Relaxed structures: In3N2As

In In3N2As, one In atom in 18 (site 1 of 6) was replaced by Ga, Ge or Sn. All runs used one cell of 36 atoms, in which the atoms and the lattice relaxed.

Ga substituting for In (site 1 of 6) in In3N2As (P3m1), 1 in 18, relaxed in r2SCAN:
{"group": "P31m", "cell": {"a": 6.486, "c": 18.775}, "sites": [["As", "3c", 0, 0.6693, 0.5375], ["As", "3c", 0, 0.6877, 0.8855], ["Ga", "1a", 0, 0, 0.8204], ["In", "1a", 0, 0, 0.1751], ["In", "1a", 0, 0, 0.4656], ["In", "2b", "1/3", "2/3", 0.1738], ["In", "2b", "1/3", "2/3", 0.4678], ["In", "2b", "1/3", "2/3", 0.8236], ["In", "3c", 0, 0.6654, 0.3201], ["In", "3c", 0, 0.668, 0.6795], ["In", "3c", 0, 0.6683, 0.0278], ["N", "1a", 0, 0, 0.0595], ["N", "1a", 0, 0, 0.351], ["N", "1a", 0, 0, 0.7163], ["N", "2b", "1/3", "2/3", 0.0576], ["N", "2b", "1/3", "2/3", 0.3528], ["N", "2b", "1/3", "2/3", 0.7081], ["N", "3c", 0, 0.6658, 0.2046]]}

Ga substituting for In (site 1 of 6) in In3N2As (P3m1), 1 in 18, relaxed in PBEsol:
{"group": "P31m", "cell": {"a": 6.449, "c": 18.803}, "sites": [["As", "3c", 0, 0.6696, 0.538], ["As", "3c", 0, 0.6891, 0.886], ["Ga", "1a", 0, 0, 0.8191], ["In", "1a", 0, 0, 0.175], ["In", "1a", 0, 0, 0.4649], ["In", "2b", "1/3", "2/3", 0.1737], ["In", "2b", "1/3", "2/3", 0.4671], ["In", "2b", "1/3", "2/3", 0.8233], ["In", "3c", 0, 0.6654, 0.32], ["In", "3c", 0, 0.6677, 0.6795], ["In", "3c", 0, 0.6682, 0.0281], ["N", "1a", 0, 0, 0.0596], ["N", "1a", 0, 0, 0.351], ["N", "1a", 0, 0, 0.7155], ["N", "2b", "1/3", "2/3", 0.0577], ["N", "2b", "1/3", "2/3", 0.3529], ["N", "2b", "1/3", "2/3", 0.7081], ["N", "3c", 0, 0.6658, 0.2048]]}

Ge substituting for In (site 1 of 6) in In3N2As (P3m1), 1 in 18, relaxed in r2SCAN:
{"group": "P31m", "cell": {"a": 6.524, "c": 18.654}, "sites": [["As", "3c", 0, 0.6711, 0.5362], ["As", "3c", 0, 0.6843, 0.8844], ["Ge", "1a", 0, 0, 0.8238], ["In", "1a", 0, 0, 0.177], ["In", "1a", 0, 0, 0.4654], ["In", "2b", "1/3", "2/3", 0.175], ["In", "2b", "1/3", "2/3", 0.4692], ["In", "2b", "1/3", "2/3", 0.8211], ["In", "3c", 0, 0.6647, 0.3211], ["In", "3c", 0, 0.6664, 0.6773], ["In", "3c", 0, 0.6692, 0.0304], ["N", "1a", 0, 0, 0.0599], ["N", "1a", 0, 0, 0.3496], ["N", "1a", 0, 0, 0.7209], ["N", "2b", "1/3", "2/3", 0.0573], ["N", "2b", "1/3", "2/3", 0.3526], ["N", "2b", "1/3", "2/3", 0.706], ["N", "3c", 0, 0.6655, 0.2041]]}

Ge substituting for In (site 1 of 6) in In3N2As (P3m1), 1 in 18, relaxed in PBEsol:
{"group": "P31m", "cell": {"a": 6.496, "c": 18.622}, "sites": [["As", "3c", 0, 0.6716, 0.5364], ["As", "3c", 0, 0.6834, 0.8849], ["Ge", "1a", 0, 0, 0.8236], ["In", "1a", 0, 0, 0.1771], ["In", "1a", 0, 0, 0.465], ["In", "2b", "1/3", "2/3", 0.1751], ["In", "2b", "1/3", "2/3", 0.4691], ["In", "2b", "1/3", "2/3", 0.8206], ["In", "3c", 0, 0.6645, 0.3213], ["In", "3c", 0, 0.6669, 0.6772], ["In", "3c", 0, 0.6692, 0.0305], ["N", "1a", 0, 0, 0.0599], ["N", "1a", 0, 0, 0.3493], ["N", "1a", 0, 0, 0.7204], ["N", "2b", "1/3", "2/3", 0.0573], ["N", "2b", "1/3", "2/3", 0.3527], ["N", "2b", "1/3", "2/3", 0.7057], ["N", "3c", 0, 0.6654, 0.2043]]}

Sn substituting for In (site 1 of 6) in In3N2As (P3m1), 1 in 18, relaxed in r2SCAN:
{"group": "P31m", "cell": {"a": 6.546, "c": 18.782}, "sites": [["As", "3c", 0, 0.6625, 0.8886], ["As", "3c", 0, 0.6688, 0.5339], ["In", "1a", 0, 0, 0.1775], ["In", "1a", 0, 0, 0.4655], ["In", "2b", "1/3", "2/3", 0.177], ["In", "2b", "1/3", "2/3", 0.4672], ["In", "2b", "1/3", "2/3", 0.8193], ["In", "3c", 0, 0.6657, 0.6742], ["In", "3c", 0, 0.6659, 0.3211], ["In", "3c", 0, 0.6674, 0.0332], ["N", "1a", 0, 0, 0.0608], ["N", "1a", 0, 0, 0.3501], ["N", "1a", 0, 0, 0.7122], ["N", "2b", "1/3", "2/3", 0.0604], ["N", "2b", "1/3", "2/3", 0.3514], ["N", "2b", "1/3", "2/3", 0.7049], ["N", "3c", 0, 0.6664, 0.205], ["Sn", "1a", 0, 0, 0.8257]]}

Sn substituting for In (site 1 of 6) in In3N2As (P3m1), 1 in 18, relaxed in PBEsol:
{"group": "P31m", "cell": {"a": 6.515, "c": 18.758}, "sites": [["As", "3c", 0, 0.6608, 0.8891], ["As", "3c", 0, 0.6691, 0.5342], ["In", "1a", 0, 0, 0.1775], ["In", "1a", 0, 0, 0.465], ["In", "2b", "1/3", "2/3", 0.1769], ["In", "2b", "1/3", "2/3", 0.4669], ["In", "2b", "1/3", "2/3", 0.8187], ["In", "3c", 0, 0.6658, 0.3212], ["In", "3c", 0, 0.6663, 0.6744], ["In", "3c", 0, 0.6674, 0.0331], ["N", "1a", 0, 0, 0.0608], ["N", "1a", 0, 0, 0.3499], ["N", "1a", 0, 0, 0.7121], ["N", "2b", "1/3", "2/3", 0.0603], ["N", "2b", "1/3", "2/3", 0.3514], ["N", "2b", "1/3", "2/3", 0.7045], ["N", "3c", 0, 0.6663, 0.205], ["Sn", "1a", 0, 0, 0.826]]}
